Relaxed structures: Ta2AsP

The outermost plane of As on both faces of a (11-20) film of Ta2AsP was replaced by Si, Sb or Bi. The film has 24 atoms in its cell. They relaxed, at the in-plane lattice that an earlier step gave it.

A (11-20) film of Ta2AsP, about 10 Å thick, relaxed in PBEsol:
24
Lattice="6.7797 0 0 0 5.7575 0 0 0 21.3102" pbc="T T F"
As 3.39 2.958 6.248
P 0 2.961 6.374
Ta 1.608 1.186 6.831
Ta 5.171 1.186 6.831
As 3.39 5.661 8.135
Ta 1.621 3.735 8.151
Ta 5.159 3.735 8.151
P 0 5.657 8.161
Ta 1.621 0.908 9.821
Ta 5.159 0.908 9.821
P 0 2.825 9.846
As 3.39 2.824 9.836
Ta 1.621 3.787 11.49
Ta 5.159 3.787 11.49
P 0 5.703 11.465
As 3.39 5.703 11.474
P 0 2.778 13.149
Ta 1.621 0.857 13.159
Ta 5.159 0.857 13.159
As 3.39 2.782 13.175
Ta 1.608 4.065 14.479
Ta 5.171 4.065 14.479
P 0 0.083 14.936
As 3.39 0.079 15.062

A (11-20) film of Ta2AsP, about 10 Å thick, with Si for the outermost As, relaxed in PBEsol:
24
Lattice="6.7797 0 0 0 5.7575 0 0 0 21.8152" pbc="T T F"
Si 3.39 2.848 6.719
P 0 2.952 6.688
Ta 1.556 1.137 6.99
Ta 5.224 1.137 6.99
Ta 1.629 3.763 8.405
Ta 5.151 3.763 8.405
P 0 5.686 8.437
As 3.39 5.713 8.367
Ta 1.621 0.93 10.073
Ta 5.159 0.93 10.073
P 0 2.841 10.089
As 3.39 2.847 10.089
Ta 1.621 3.809 11.743
Ta 5.159 3.809 11.743
P 0 5.72 11.726
As 3.39 5.725 11.727
Ta 1.629 0.884 13.41
Ta 5.151 0.884 13.41
P 0 2.807 13.378
As 3.39 2.834 13.449
Ta 1.556 4.015 14.825
Ta 5.224 4.015 14.825
P 0 0.073 15.127
Si 3.39 5.726 15.097

A (11-20) film of Ta2AsP, about 10 Å thick, with Sb for the outermost As, relaxed in PBEsol:
24
Lattice="6.7797 0 0 0 5.7575 0 0 0 21.8152" pbc="T T F"
Sb 3.39 3.199 6.078
P 0 2.916 6.627
Ta 1.667 1.211 7.116
Ta 5.113 1.211 7.116
Ta 1.596 3.711 8.412
Ta 5.184 3.711 8.412
As 3.39 5.612 8.411
P 0 5.653 8.357
Ta 1.624 0.872 10.075
Ta 5.156 0.872 10.075
P 0 2.784 10.111
As 3.39 2.794 10.066
Ta 1.624 3.751 11.74
Ta 5.156 3.751 11.74
P 0 5.663 11.704
As 3.39 5.673 11.749
Ta 1.596 0.833 13.403
Ta 5.184 0.833 13.403
As 3.39 2.733 13.405
P 0 2.774 13.458
Ta 1.667 4.089 14.7
Ta 5.113 4.089 14.7
P 0 0.037 15.188
Sb 3.39 0.32 15.738

A (11-20) film of Ta2AsP, about 10 Å thick, with Bi for the outermost As, relaxed in PBEsol:
24
Lattice="6.7797 0 0 0 5.7575 0 0 0 21.8152" pbc="T T F"
Bi 3.39 3.278 5.938
P 0 2.907 6.632
Ta 1.674 1.21 7.116
Ta 5.106 1.21 7.116
P 0 5.65 8.346
Ta 1.591 3.704 8.417
Ta 5.189 3.704 8.417
As 3.39 5.602 8.407
Ta 1.623 0.862 10.074
Ta 5.156 0.862 10.074
P 0 2.773 10.115
As 3.39 2.785 10.064
Ta 1.623 3.74 11.741
Ta 5.156 3.74 11.741
P 0 5.652 11.701
As 3.39 5.663 11.751
Ta 1.591 0.825 13.398
Ta 5.189 0.825 13.398
As 3.39 2.723 13.408
P 0 2.772 13.469
Ta 1.674 4.088 14.699
Ta 5.106 4.088 14.699
P 0 0.028 15.184
Bi 3.39 0.399 15.877
